Crystal record: HfTi3CN2 (P1)

HfTi3CN2 was derived from Hf4CN2 (C2/m) by rearranging the C and N atoms into a pattern of space group P1, then replacing 75% of the Hf by Ti in an ordered pattern.

We optimised the atoms and lattice with plane-wave r2SCAN in our DFT code. We then ran the hybrid HSE06 (our DFT code) on the result. For comparison we relaxed it with PBEsol (our DFT code).

Computing times, on virtual CPUs of a shared AMD EPYC server
Method | k-points | One run
r2SCAN (our DFT code) | 7×7×6 | 3.9 min on 2 CPUs
r2SCAN (VASP) | 7×7×6 | not given
PBEsol (our DFT code) | 7×7×6 | 2.4 min on 2 CPUs
HISS (our DFT code) | 7×7×6 | 4.2 min on 8 CPUs
HSE06 (our DFT code) | 7×7×6 | 3.6 min on 8 CPUs
One run is the wall time to compute the 14-atom cell from scratch, at fixed geometry with those k-points, plus any analysis of its bands, orbitals and charges, which differs between methods.

The formation energy's elemental references include diamond-cubic C. HSE06 tends to make a metal's bands too wide and its moments too large, so a GGA is often nearer to measurement. The density of states is a broadened average over interpolated bands, and can be 20% or more from the value at the Fermi level itself.

The crystal is triclinic (P1). Its primitive cell in extended XYZ format, in Å:
14
Lattice="5.6772 1.5308 -0.0042 3.3039 -1.5338 4.6911 2.3761 -3.069 -4.6967" pbc="T T T"
C 0.048 -0.031 -0.032
C 4.743 -3.062 -3.438
N 5.725 -1.518 -0.1
N 7.995 -1.548 1.267
N 3.316 -1.54 -1.235
N 8.979 -3.057 -1.232
Ti 8.485 -1.536 -2.579
Ti 5.267 -1.521 -2.136
Ti 2.879 -1.547 2.545
Ti 4.165 -0.001 0.115
Ti 7.215 0.002 -0.111
Ti 7.225 -3.086 -0.097
Hf 5.991 -1.525 2.123
Hf 4.164 -3.065 0.151

Method | Formation energy (eV/atom) | Volume per atom (Å³) | Density of states within 0.4 eV of E_F (states/eV per atom)
r2SCAN | −1.421 | 11.68 | 0.34
HSE06 | n/a | n/a | 0.26
PBEsol | −1.393 | 11.44 | 0.35

It has no band gap in r2SCAN, and the states at the Fermi level are mainly Ti d. It has none in HISS or HSE06 either.

At 0 K, the machine-learned potential PET-OMAD-S finds no imaginary vibration at the zone centre.